Relaxed structures: ZrTe2

In ZrTe2, one Zr atom in 9 was replaced by V, Sb or Lu. All runs used one cell of 27 atoms, in which the atoms and the lattice relaxed.

ZrTe2 (P-3m1), relaxed in vdW-DF3-opt2 (Quantum ESPRESSO):
{"group": "P-3m1", "cell": {"a": 3.929, "c": 6.649}, "sites": [["Te", "2d", "1/3", "2/3", 0.728], ["Zr", "1a", 0, 0, 0]]}

V substituting for Zr in ZrTe2 (P-3m1), 1 in 9, spin-polarized, relaxed in r2SCAN+D3(BJ) (VASP):
{"group": "R-3m", "cell": {"a": 11.865, "c": 20.034}, "sites": [["Te", "18h", 0.1075, 0.215, 0.9128], ["Te", "18h", 0.11, 0.555, 0.9118], ["Te", "18h", 0.1111, 0.5556, 0.2445], ["V", "3a", 0, 0, 0], ["Zr", "6c", 0, 0, 0.3324], ["Zr", "18f", 0, 0.3289, 0]]}

V substituting for Zr in ZrTe2 (P-3m1), 1 in 9, spin-polarized, relaxed in rev-vdW-DF2 (VASP):
{"group": "R-3m", "cell": {"a": 11.707, "c": 19.959}, "sites": [["Te", "18h", 0.1065, 0.213, 0.9113], ["Te", "18h", 0.1105, 0.5553, 0.9093], ["Te", "18h", 0.1107, 0.5553, 0.242], ["V", "3a", 0, 0, 0], ["Zr", "6c", 0, 0, 0.3332], ["Zr", "18f", 0, 0.3304, 0]]}

Sb substituting for Zr in ZrTe2 (P-3m1), 1 in 9, relaxed in r2SCAN+D3(BJ) (VASP):
{"group": "R-3m", "cell": {"a": 12.105, "c": 19.892}, "sites": [["Sb", "3a", 0, 0, 0], ["Te", "18h", 0.1014, 0.5507, 0.5787], ["Te", "18h", 0.1103, 0.2206, 0.2452], ["Te", "18h", 0.1109, 0.2218, 0.5785], ["Zr", "6c", 0, 0, 0.3332], ["Zr", "18f", 0, 0.3354, 0]]}

Sb substituting for Zr in ZrTe2 (P-3m1), 1 in 9, relaxed in rev-vdW-DF2 (VASP):
{"group": "R-3m", "cell": {"a": 11.988, "c": 19.787}, "sites": [["Sb", "3a", 0, 0, 0], ["Te", "18h", 0.0994, 0.5497, 0.5763], ["Te", "18h", 0.1102, 0.2204, 0.2427], ["Te", "18h", 0.1109, 0.2217, 0.5764], ["Zr", "6c", 0, 0, 0.3333], ["Zr", "18f", 0, 0.3363, 0]]}

Sb substituting for Zr in ZrTe2 (P-3m1), 1 in 9, relaxed in vdW-DF3-opt2 (Quantum ESPRESSO):
{"group": "R-3m", "cell": {"a": 11.979, "c": 19.758}, "sites": [["Sb", "3a", 0, 0, 0], ["Te", "18h", 0.0993, 0.5496, 0.5761], ["Te", "18h", 0.1102, 0.2203, 0.2427], ["Te", "18h", 0.1109, 0.2219, 0.5763], ["Zr", "6c", 0, 0, 0.3334], ["Zr", "18f", 0, 0.3364, 0]]}

Lu substituting for Zr in ZrTe2 (P-3m1), 1 in 9, relaxed in r2SCAN+D3(BJ) (VASP):
{"group": "R-3m", "cell": {"a": 12.039, "c": 20.024}, "sites": [["Lu", "3a", 0, 0, 0], ["Te", "18h", 0.1049, 0.5525, 0.578], ["Te", "18h", 0.111, 0.2219, 0.2458], ["Te", "18h", 0.111, 0.2219, 0.5788], ["Zr", "6c", 0, 0, 0.3331], ["Zr", "18f", 0, 0.3328, 0]]}

Lu substituting for Zr in ZrTe2 (P-3m1), 1 in 9, relaxed in rev-vdW-DF2 (VASP):
{"group": "R-3m", "cell": {"a": 11.895, "c": 19.884}, "sites": [["Lu", "3a", 0, 0, 0], ["Te", "18h", 0.1052, 0.5526, 0.5757], ["Te", "18h", 0.1109, 0.2218, 0.5763], ["Te", "18h", 0.1109, 0.2219, 0.2431], ["Zr", "6c", 0, 0, 0.3332], ["Zr", "18f", 0, 0.3335, 0]]}
